Relaxed structures: NO2

Hydrostatic pressure was applied to NO2. The atoms and the lattice relaxed at each pressure.

NO2 (P-1), relaxed in HSE06+D3 (VASP):
{"group": "P-1", "cell": {"a": 4.033, "b": 4.054, "c": 5.216, "alpha": 102.95, "beta": 97.07, "gamma": 98.88}, "sites": [["N", "2i", 0.0224, 0.3935, 0.3411], ["O", "2i", 0.1761, 0.8695, 0.744], ["O", "2i", 0.244, 0.5448, 0.2571]]}

NO2 (P-1), relaxed in rVV10 (our DFT code):
{"group": "P-1", "cell": {"a": 3.95, "b": 3.952, "c": 5.242, "alpha": 102.05, "beta": 98.92, "gamma": 97.56}, "sites": [["N", "2i", 0.0246, 0.3856, 0.3284], ["O", "2i", 0.1791, 0.8832, 0.7611], ["O", "2i", 0.2509, 0.5438, 0.2477]]}

NO2 (P-1), relaxed in r2SCAN+D3(BJ) (our DFT code):
{"group": "P-1", "cell": {"a": 3.964, "b": 3.975, "c": 5.155, "alpha": 98.72, "beta": 101.65, "gamma": 97.74}, "sites": [["N", "2i", 0.3888, 0.0246, 0.3336], ["O", "2i", 0.1244, 0.8254, 0.247], ["O", "2i", 0.4572, 0.7524, 0.7483]]}

NO2 (P-1), relaxed in LDA (SIESTA):
{"group": "P-1", "cell": {"a": 3.651, "b": 3.675, "c": 4.814, "alpha": 98.69, "beta": 101.45, "gamma": 96.27}, "sites": [["N", "2i", 0.3855, 0.0262, 0.3286], ["O", "2i", 0.101, 0.808, 0.234], ["O", "2i", 0.4473, 0.7319, 0.7614]]}

NO2 (P-1), at 1.5 GPa, relaxed in HSE06+D3 (VASP):
{"group": "P-1", "cell": {"a": 3.863, "b": 3.908, "c": 5.046, "alpha": 102.84, "beta": 97.21, "gamma": 98.5}, "sites": [["N", "2i", 0.0233, 0.3911, 0.3369], ["O", "2i", 0.1828, 0.8805, 0.7511], ["O", "2i", 0.2533, 0.548, 0.2502]]}

NO2 (P-1), at 1.5 GPa, relaxed in rVV10 (our DFT code):
{"group": "P-1", "cell": {"a": 3.823, "b": 3.831, "c": 5.081, "alpha": 101.71, "beta": 99.14, "gamma": 97.32}, "sites": [["N", "2i", 0.0271, 0.382, 0.3259], ["O", "2i", 0.1824, 0.8943, 0.7654], ["O", "2i", 0.2608, 0.5442, 0.2429]]}

NO2 (P-1), at 1.5 GPa, relaxed in r2SCAN+D3(BJ) (our DFT code):
{"group": "P-1", "cell": {"a": 3.824, "b": 3.835, "c": 4.987, "alpha": 101.55, "beta": 98.59, "gamma": 97.5}, "sites": [["N", "2i", 0.0268, 0.3849, 0.3302], ["O", "2i", 0.1792, 0.8875, 0.758], ["O", "2i", 0.2582, 0.543, 0.2449]]}

NO2 (P-1), at 1.5 GPa, relaxed in LDA (SIESTA):
{"group": "P-1", "cell": {"a": 3.603, "b": 3.634, "c": 4.753, "alpha": 99.02, "beta": 101.31, "gamma": 95.99}, "sites": [["N", "2i", 0.3839, 0.0273, 0.3279], ["O", "2i", 0.0965, 0.8073, 0.232], ["O", "2i", 0.4476, 0.7284, 0.7624]]}

NO2 (P-1), at 3 GPa, relaxed in HSE06+D3 (VASP):
{"group": "P-1", "cell": {"a": 3.779, "b": 3.819, "c": 4.934, "alpha": 102.56, "beta": 97.48, "gamma": 98.14}, "sites": [["N", "2i", 0.0244, 0.3894, 0.3349], ["O", "2i", 0.1856, 0.8869, 0.7549], ["O", "2i", 0.2592, 0.5492, 0.2468]]}

NO2 (P-1), at 3 GPa, relaxed in rVV10 (our DFT code):
{"group": "P-1", "cell": {"a": 3.751, "b": 3.758, "c": 4.981, "alpha": 101.43, "beta": 99.3, "gamma": 97.05}, "sites": [["N", "2i", 0.0288, 0.3798, 0.3248], ["O", "2i", 0.1839, 0.9006, 0.7673], ["O", "2i", 0.2668, 0.544, 0.2402]]}

NO2 (P-1), at 3 GPa, relaxed in r2SCAN+D3(BJ) (our DFT code):
{"group": "P-1", "cell": {"a": 3.743, "b": 3.759, "c": 4.894, "alpha": 101.45, "beta": 98.79, "gamma": 97.19}, "sites": [["N", "2i", 0.028, 0.3831, 0.3286], ["O", "2i", 0.1816, 0.894, 0.7611], ["O", "2i", 0.2637, 0.5438, 0.2421]]}

NO2 (P-1), at 3 GPa, relaxed in LDA (SIESTA):
{"group": "P-1", "cell": {"a": 3.56, "b": 3.605, "c": 4.701, "alpha": 99.17, "beta": 101.11, "gamma": 95.73}, "sites": [["N", "2i", 0.3825, 0.0283, 0.3274], ["O", "2i", 0.093, 0.8069, 0.2309], ["O", "2i", 0.4483, 0.7253, 0.7636]]}

NO2 (P-1), at 4.5 GPa, relaxed in HSE06+D3 (VASP):
{"group": "P-1", "cell": {"a": 3.712, "b": 3.76, "c": 4.859, "alpha": 102.45, "beta": 97.9, "gamma": 97.79}, "sites": [["N", "2i", 0.0251, 0.3885, 0.3337], ["O", "2i", 0.1873, 0.8917, 0.758], ["O", "2i", 0.2631, 0.5508, 0.245]]}

NO2 (P-1), at 4.5 GPa, relaxed in rVV10 (our DFT code):
{"group": "P-1", "cell": {"a": 3.7, "b": 3.704, "c": 4.908, "alpha": 101.22, "beta": 99.42, "gamma": 96.8}, "sites": [["N", "2i", 0.03, 0.3783, 0.3242], ["O", "2i", 0.1849, 0.905, 0.7685], ["O", "2i", 0.2709, 0.5438, 0.2383]]}

NO2 (P-1), at 4.5 GPa, relaxed in r2SCAN+D3(BJ) (our DFT code):
{"group": "P-1", "cell": {"a": 3.687, "b": 3.701, "c": 4.825, "alpha": 101.32, "beta": 98.95, "gamma": 96.92}, "sites": [["N", "2i", 0.0289, 0.3818, 0.3277], ["O", "2i", 0.1832, 0.8986, 0.7631], ["O", "2i", 0.2676, 0.5444, 0.2402]]}

NO2 (P-1), at 4.5 GPa, relaxed in LDA (SIESTA):
{"group": "P-1", "cell": {"a": 3.52, "b": 3.584, "c": 4.658, "alpha": 99.43, "beta": 100.94, "gamma": 95.48}, "sites": [["N", "2i", 0.3815, 0.0288, 0.3271], ["O", "2i", 0.0903, 0.8058, 0.2295], ["O", "2i", 0.4486, 0.7232, 0.7641]]}

NO2 (P-1), at 6 GPa, relaxed in HSE06+D3 (VASP):
{"group": "P-1", "cell": {"a": 3.676, "b": 3.702, "c": 4.792, "alpha": 102.21, "beta": 98.15, "gamma": 97.51}, "sites": [["N", "2i", 0.0257, 0.3873, 0.3328], ["O", "2i", 0.1889, 0.8956, 0.7601], ["O", "2i", 0.2661, 0.5509, 0.2434]]}

NO2 (P-1), at 6 GPa, relaxed in rVV10 (our DFT code):
{"group": "P-1", "cell": {"a": 3.658, "b": 3.662, "c": 4.851, "alpha": 99.6, "beta": 101.06, "gamma": 96.57}, "sites": [["N", "2i", 0.3775, 0.0306, 0.3238], ["O", "2i", 0.0918, 0.8138, 0.2301], ["O", "2i", 0.4556, 0.7262, 0.7628]]}

NO2 (P-1), at 6 GPa, relaxed in r2SCAN+D3(BJ) (our DFT code):
{"group": "P-1", "cell": {"a": 3.641, "b": 3.659, "c": 4.772, "alpha": 101.26, "beta": 99.15, "gamma": 96.68}, "sites": [["N", "2i", 0.0296, 0.3809, 0.3271], ["O", "2i", 0.1844, 0.902, 0.7647], ["O", "2i", 0.2706, 0.5451, 0.2389]]}

NO2 (P-1), at 6 GPa, relaxed in LDA (SIESTA):
{"group": "P-1", "cell": {"a": 3.5, "b": 3.553, "c": 4.62, "alpha": 99.56, "beta": 100.88, "gamma": 95.32}, "sites": [["N", "2i", 0.3808, 0.0297, 0.3268], ["O", "2i", 0.088, 0.8057, 0.2288], ["O", "2i", 0.4486, 0.7209, 0.765]]}
